Relaxed structures: Hf3PtCu2Zn3

Films of Hf3PtCu2Zn3 with (10-10) faces were cut to different thicknesses. Each has the bulk's composition, and bare surfaces. Indices refer to the conventional cell of the ordered crystal (P-62m). The in-plane lattice was held at the bulk's, and all atoms relaxed.

Hf3PtCu2Zn3 (P-62m), relaxed in r2SCAN:
{"group": "P-62m", "cell": {"a": 6.842, "c": 3.595}, "sites": [["Cu", "2d", "1/3", "2/3", 0.5], ["Hf", "3f", 0, 0.5963, 0], ["Pt", "1a", 0, 0, 0], ["Zn", "3g", 0, 0.2709, 0.5]]}

The (10-10) surface of Hf3PtCu2Zn3 (P-62m), 5.9 Å film, relaxed in r2SCAN:
9
Lattice="6.8421 0 0 0 3.5949 0 0 0 17.7602" pbc="T T F"
Hf 4.794 0 6.639
Cu 6.819 1.797 6.938
Zn 2.456 1.797 7.186
Hf 0.714 0 8.88
Pt 3.471 0 8.88
Zn 5.307 1.797 8.88
Zn 2.456 1.797 10.574
Cu 6.819 1.797 10.823
Hf 4.794 0 11.121

The (10-10) surface of Hf3PtCu2Zn3 (P-62m), 5.9 Å film, relaxed in PBEsol:
9
Lattice="6.8278 0 0 0 3.5476 0 0 0 17.7602" pbc="T T F"
Hf 4.797 0 6.651
Cu 6.811 1.774 6.923
Zn 2.439 1.774 7.2
Hf 0.694 0 8.88
Pt 3.46 0 8.88
Zn 5.304 1.774 8.88
Zn 2.439 1.774 10.56
Cu 6.811 1.774 10.837
Hf 4.797 0 11.11

The (10-10) surface of Hf3PtCu2Zn3 (P-62m), 11.8 Å film, relaxed in r2SCAN:
18
Lattice="6.8421 0 0 0 3.5949 0 0 0 23.6732" pbc="T T F"
Hf 4.745 0 6.649
Cu 6.785 1.797 6.916
Zn 2.433 1.797 7.171
Hf 0.696 0 8.833
Pt 3.45 0 8.873
Zn 5.297 1.797 8.951
Zn 2.522 1.797 10.478
Cu 0.035 1.797 10.845
Hf 4.827 0 11.313
Hf 1.406 0 12.36
Cu 3.456 1.797 12.828
Zn 5.943 1.797 13.195
Zn 1.876 1.797 14.722
Pt 0.029 0 14.8
Hf 4.117 0 14.841
Zn 5.854 1.797 16.503
Cu 3.364 1.797 16.757
Hf 1.324 0 17.025

The (10-10) surface of Hf3PtCu2Zn3 (P-62m), 11.8 Å film, relaxed in PBEsol:
18
Lattice="6.8278 0 0 0 3.5476 0 0 0 23.6732" pbc="T T F"
Hf 4.757 0 6.67
Cu 6.792 1.774 6.911
Zn 2.434 1.774 7.174
Hf 0.687 0 8.836
Pt 3.435 0 8.879
Zn 5.291 1.774 8.954
Zn 2.501 1.774 10.49
Cu 0.027 1.774 10.846
Hf 4.8 0 11.304
Hf 1.387 0 12.37
Cu 3.441 1.774 12.827
Zn 5.915 1.774 13.183
Zn 1.877 1.774 14.719
Pt 0.021 0 14.794
Hf 4.101 0 14.838
Zn 5.847 1.774 16.499
Cu 3.379 1.774 16.762
Hf 1.343 0 17.004

The (10-10) surface of Hf3PtCu2Zn3 (P-62m), 17.7 Å film, relaxed in r2SCAN:
27
Lattice="6.8421 0 0 0 3.5949 0 0 0 29.5862" pbc="T T F"
Hf 4.733 0 6.639
Cu 6.774 1.797 6.903
Zn 2.424 1.797 7.16
Hf 0.682 0 8.825
Pt 3.439 0 8.867
Zn 5.286 1.797 8.942
Zn 2.5 1.797 10.476
Cu 0.023 1.797 10.841
Hf 4.825 0 11.299
Hf 1.399 0 12.402
Cu 3.444 1.797 12.821
Zn 5.946 1.797 13.19
Pt 0.021 0 14.793
Hf 4.101 0 14.793
Zn 1.875 1.797 14.793
Zn 5.946 1.797 16.396
Cu 3.444 1.797 16.765
Hf 1.399 0 17.184
Hf 4.825 0 18.287
Cu 0.023 1.797 18.745
Zn 2.5 1.797 19.111
Zn 5.286 1.797 20.644
Pt 3.439 0 20.719
Hf 0.682 0 20.761
Zn 2.424 1.797 22.426
Cu 6.774 1.797 22.683
Hf 4.733 0 22.947

The (10-10) surface of Hf3PtCu2Zn3 (P-62m), 17.7 Å film, relaxed in PBEsol:
27
Lattice="6.8278 0 0 0 3.5476 0 0 0 29.5862" pbc="T T F"
Hf 4.748 0 6.666
Cu 6.785 1.774 6.907
Zn 2.428 1.774 7.173
Hf 0.678 0 8.834
Pt 3.429 0 8.88
Zn 5.285 1.774 8.952
Zn 2.483 1.774 10.491
Cu 0.019 1.774 10.849
Hf 4.804 0 11.297
Hf 1.385 0 12.414
Cu 3.429 1.774 12.823
Zn 5.92 1.774 13.182
Pt 0.011 0 14.793
Hf 4.092 0 14.793
Zn 1.874 1.774 14.793
Zn 5.92 1.774 16.404
Cu 3.429 1.774 16.763
Hf 1.385 0 17.172
Hf 4.804 0 18.289
Cu 0.019 1.774 18.737
Zn 2.483 1.774 19.095
Zn 5.285 1.774 20.635
Pt 3.429 0 20.706
Hf 0.678 0 20.753
Zn 2.428 1.774 22.413
Cu 6.785 1.774 22.679
Hf 4.748 0 22.92
